Relaxed structures: GeBi4Te7

A uniaxial stress strained GeBi4Te7 along [1-100]. Positive strain is tensile. Indices refer to the conventional cell of the ordered crystal (P-3m1). The atoms and the rest of the lattice relaxed, so that the only stress is the imposed one.

GeBi4Te7 (P-3m1), -0.75% uniaxial strain along [1-100], relaxed in rVV10 (doubtful):
{"group": "C2/m", "cell": {"a": 7.665, "b": 4.466, "c": 24.316, "beta": 90.26}, "sites": [["Bi", "4i", 0.1664, 0.5, 0.8437], ["Bi", "4i", 0.1666, 0.5, 0.5858], ["Ge", "2a", 0, 0, 0], ["Te", "2c", 0, 0, 0.5], ["Te", "4i", 0.0003, 0, 0.2286], ["Te", "4i", 0.1667, 0.5, 0.3417], ["Te", "4i", 0.1669, 0.5, 0.0694]]}

GeBi4Te7 (P-3m1), -1.5% uniaxial strain along [1-100], relaxed in rVV10:
{"group": "C2/m", "cell": {"a": 7.608, "b": 4.475, "c": 24.389, "beta": 90.53}, "sites": [["Bi", "4i", 0.1661, 0.5, 0.8438], ["Bi", "4i", 0.1666, 0.5, 0.5857], ["Ge", "2a", 0, 0, 0], ["Te", "2c", 0, 0, 0.5], ["Te", "4i", 0.0006, 0, 0.2285], ["Te", "4i", 0.1667, 0.5, 0.3418], ["Te", "4i", 0.1671, 0.5, 0.0694]]}

GeBi4Te7 (P-3m1), -2.25% uniaxial strain along [1-100], relaxed in rVV10:
{"group": "C2/m", "cell": {"a": 7.55, "b": 4.484, "c": 24.463, "beta": 90.81}, "sites": [["Bi", "4i", 0.1658, 0.5, 0.8439], ["Bi", "4i", 0.1666, 0.5, 0.5857], ["Ge", "2a", 0, 0, 0], ["Te", "2c", 0, 0, 0.5], ["Te", "4i", 0.0009, 0, 0.2285], ["Te", "4i", 0.1667, 0.5, 0.3418], ["Te", "4i", 0.1673, 0.5, 0.0693]]}

GeBi4Te7 (P-3m1), -2.25% uniaxial strain along [1-100], other dimensions held, relaxed in rVV10 (doubtful):
{"group": "C2/m", "cell": {"a": 7.55, "b": 4.459, "c": 24.23, "beta": 90.0}, "sites": [["Bi", "4i", 0.1654, 0.5, 0.4139], ["Bi", "4i", 0.1682, 0.5, 0.1566], ["Ge", "2a", 0, 0, 0], ["Te", "2c", 0, 0, 0.5], ["Te", "4i", 0.0034, 0, 0.2297], ["Te", "4i", 0.1662, 0.5, 0.9305], ["Te", "4i", 0.1698, 0.5, 0.6592]]}
